Relaxed structures: Zr3Al

Films of Zr3Al with (0001) faces were cut to different thicknesses. Each has the bulk's composition, and bare surfaces. The in-plane lattice was held at the bulk's, and all atoms relaxed.

Zr3Al (P63/mmc), relaxed in AM05 (SIESTA):
{"group": "P6_3/mmc", "cell": {"a": 6.14, "c": 5.021}, "sites": [["Al", "2d", "1/3", "2/3", 0.75], ["Zr", "6h", 0.1716, 0.3431, 0.25]]}

The (0001) surface of Zr3Al (P63/mmc), 5.0 Å film, relaxed in r2SCAN (VASP):
8
Lattice="6.2011 0 0 -3.1006 5.3703 0 0 0 15.5082" pbc="T T F"
Zr 1.586 0.916 6.587
Zr 4.615 0.916 6.587
Zr 3.101 3.539 6.587
Al 0 3.58 6.571
Zr 0 1.832 8.921
Al 3.101 1.79 8.937
Zr -1.514 4.454 8.921
Zr 1.514 4.454 8.921

The (0001) surface of Zr3Al (P63/mmc), 5.0 Å film, relaxed in PBEsol (Quantum ESPRESSO):
8
Lattice="6.1233 0 0 -3.0616 5.3029 0 0 0 15.5082" pbc="T T F"
Al 0 3.535 6.533
Zr 1.581 0.913 6.631
Zr 4.543 0.913 6.631
Zr 3.062 3.478 6.631
Zr 0 1.825 8.877
Zr -1.481 4.39 8.877
Zr 1.481 4.39 8.877
Al 3.062 1.768 8.975

The (0001) surface of Zr3Al (P63/mmc), 5.0 Å film, relaxed in AM05 (SIESTA):
8
Lattice="6.1396 0 0 -3.0698 5.317 0 0 0 15.5082" pbc="T T F"
Al 0 3.545 6.515
Zr 1.589 0.917 6.63
Zr 4.551 0.917 6.63
Zr 3.07 3.483 6.63
Zr 0 1.834 8.879
Zr -1.481 4.4 8.879
Zr 1.481 4.4 8.879
Al 3.07 1.772 8.994

The (0001) surface of Zr3Al (P63/mmc), 7.5 Å film, relaxed in r2SCAN (VASP):
12
Lattice="6.2011 0 0 -3.1006 5.3703 0 0 0 18.0164" pbc="T T F"
Zr 1.614 0.932 6.521
Zr 4.587 0.932 6.521
Zr 3.101 3.506 6.521
Al 0 3.58 6.561
Zr 0 1.824 9.008
Al 3.101 1.79 9.008
Zr -1.521 4.459 9.008
Zr 1.521 4.459 9.008
Zr 1.614 0.932 11.495
Zr 4.587 0.932 11.495
Zr 3.101 3.506 11.495
Al 0 3.58 11.455

The (0001) surface of Zr3Al (P63/mmc), 7.5 Å film, relaxed in PBEsol (Quantum ESPRESSO):
12
Lattice="6.1233 0 0 -3.0616 5.3029 0 0 0 18.0164" pbc="T T F"
Zr 1.597 0.922 6.561
Zr 4.526 0.922 6.561
Al 0 3.535 6.567
Zr 3.062 3.458 6.561
Zr 0 1.785 9.008
Al 3.062 1.768 9.008
Zr -1.516 4.41 9.008
Zr 1.516 4.41 9.008
Al 0 3.535 11.449
Zr 1.597 0.922 11.455
Zr 4.526 0.922 11.455
Zr 3.062 3.458 11.455

The (0001) surface of Zr3Al (P63/mmc), 7.5 Å film, relaxed in AM05 (SIESTA):
12
Lattice="6.1396 0 0 -3.0698 5.317 0 0 0 18.0164" pbc="T T F"
Al 0 3.545 6.547
Zr 1.605 0.927 6.564
Zr 4.535 0.927 6.564
Zr 3.07 3.464 6.564
Zr 0 1.793 9.008
Al 3.07 1.772 9.008
Zr -1.517 4.421 9.008
Zr 1.517 4.421 9.008
Zr 1.605 0.927 11.453
Zr 4.535 0.927 11.453
Al 0 3.545 11.469
Zr 3.07 3.464 11.453

The (0001) surface of Zr3Al (P63/mmc), 10.0 Å film, relaxed in r2SCAN (VASP):
16
Lattice="6.2011 0 0 -3.1006 5.3703 0 0 0 20.5245" pbc="T T F"
Zr 1.612 0.93 6.535
Zr 4.59 0.93 6.535
Zr 3.101 3.509 6.535
Al 0 3.58 6.54
Zr 0 1.838 8.955
Al 3.101 1.79 9
Zr -1.509 4.451 8.955
Zr 1.509 4.451 8.955
Al 0 3.58 11.524
Zr 1.592 0.919 11.57
Zr 4.609 0.919 11.57
Zr 3.101 3.532 11.57
Al 3.101 1.79 13.985
Zr 0 1.861 13.99
Zr -1.489 4.44 13.99
Zr 1.489 4.44 13.99

The (0001) surface of Zr3Al (P63/mmc), 10.0 Å film, relaxed in PBEsol (Quantum ESPRESSO):
16
Lattice="6.1233 0 0 -3.0616 5.3029 0 0 0 20.5245" pbc="T T F"
Al 0 3.535 6.54
Zr 1.593 0.92 6.582
Zr 4.53 0.92 6.582
Zr 3.062 3.463 6.582
Zr 0 1.807 8.968
Al 3.062 1.768 9.021
Zr -1.496 4.399 8.968
Zr 1.496 4.399 8.968
Al 0 3.535 11.503
Zr 1.565 0.904 11.557
Zr 4.558 0.904 11.557
Zr 3.062 3.495 11.557
Zr 0 1.84 13.943
Zr -1.468 4.383 13.943
Zr 1.468 4.383 13.943
Al 3.062 1.768 13.984

The (0001) surface of Zr3Al (P63/mmc), 10.0 Å film, relaxed in AM05 (SIESTA):
16
Lattice="6.1396 0 0 -3.0698 5.317 0 0 0 20.5245" pbc="T T F"
Al 0 3.545 6.519
Zr 1.604 0.926 6.589
Zr 4.536 0.926 6.589
Zr 3.07 3.465 6.589
Zr 0 1.814 8.967
Al 3.07 1.772 9.031
Zr -1.499 4.41 8.967
Zr 1.499 4.41 8.967
Al 0 3.545 11.494
Zr 1.571 0.907 11.558
Zr 4.569 0.907 11.558
Zr 3.07 3.503 11.558
Zr 0 1.852 13.936
Zr -1.466 4.391 13.936
Zr 1.466 4.391 13.936
Al 3.07 1.772 14.006
